Relaxed structures: MoAl2

Films of MoAl2 with (010) faces were cut to different thicknesses. Each has the bulk's composition, and bare surfaces. Indices refer to the conventional cell of the ordered crystal (Cmmm). On the tetragonal axes of the simpler crystal in which Al and Mo aren't told apart, (010) is of the type {110}. The in-plane lattice was held at the bulk's, and all atoms relaxed.

The (010) surface of MoAl2 (Cmmm), 6.1 Å film, relaxed in PBE (VASP):
6
Lattice="3.6795 0 0 0 4.1202 0 0 0 17.3336" pbc="T T F"
Al 1.84 0 6.458
Mo 0 2.06 6.887
Al 0 0 8.667
Al 1.84 2.06 8.667
Mo 0 2.06 10.446
Al 1.84 0 10.876

The (010) surface of MoAl2 (Cmmm), 12.1 Å film, relaxed in PBE (VASP):
12
Lattice="3.6795 0 0 0 4.1202 0 0 0 23.3892" pbc="T T F"
Al 1.84 0 6.435
Mo 0 2.06 6.901
Al 0 0 8.628
Al 1.84 2.06 8.659
Mo 0 2.06 10.461
Al 1.84 0 10.82
Al 1.84 2.06 12.569
Mo 0 0 12.928
Al 1.84 0 14.73
Al 0 2.06 14.761
Mo 0 0 16.488
Al 1.84 2.06 16.954

The (010) surface of MoAl2 (Cmmm), 18.2 Å film, relaxed in PBE (VASP):
18
Lattice="3.6795 0 0 0 4.1202 0 0 0 29.4449" pbc="T T F"
Al 1.84 0 6.435
Mo 0 2.06 6.903
Al 0 0 8.633
Al 1.84 2.06 8.658
Mo 0 2.06 10.465
Al 1.84 0 10.822
Al 1.84 2.06 12.554
Mo 0 0 12.951
Al 1.84 0 14.722
Al 0 2.06 14.722
Mo 0 0 16.494
Al 1.84 2.06 16.891
Al 1.84 0 18.623
Mo 0 2.06 18.98
Al 0 0 20.812
Al 1.84 2.06 20.787
Mo 0 2.06 22.542
Al 1.84 0 23.01
